Relaxed structures: SrCu2Si2

In SrCu2Si2, a fraction x of the Sr atoms was replaced by Ca. Every composition used one cell of 10 atoms with 2 of these sites, and the atoms and the lattice relaxed.

SrCaCu4Si4 (Cmmm), relaxed in LDA (Quantum ESPRESSO) (doubtful: the k-mesh, or the interpolation on it, may be too coarse):
{"group": "Cmmm", "cell": {"a": 5.686, "b": 9.686, "c": 5.709}, "sites": [["Ca", "2a", 0, 0, 0], ["Cu", "8m", 0.25, 0.25, 0.2464], ["Si", "4i", 0, 0.3776, 0], ["Si", "4j", 0, 0.1237, 0.5], ["Sr", "2c", 0, 0.5, 0.5]]}

CaCu2Si2 (Fmmm), relaxed in PBEsol (VASP) (doubtful: the k-mesh, or the interpolation on it, may be too coarse):
{"group": "Fmmm", "cell": {"a": 5.668, "b": 5.688, "c": 9.799}, "sites": [["Ca", "4a", 0, 0, 0], ["Cu", "8f", 0.25, 0.25, 0.25], ["Si", "8i", 0, 0, 0.3794]]}

CaCu2Si2 (Fmmm), relaxed in LDA (Quantum ESPRESSO) (doubtful: the k-mesh, or the interpolation on it, may be too coarse):
{"group": "Fmmm", "cell": {"a": 5.594, "b": 5.617, "c": 9.693}, "sites": [["Ca", "4a", 0, 0, 0], ["Cu", "8f", 0.25, 0.25, 0.25], ["Si", "8i", 0, 0, 0.3791]]}
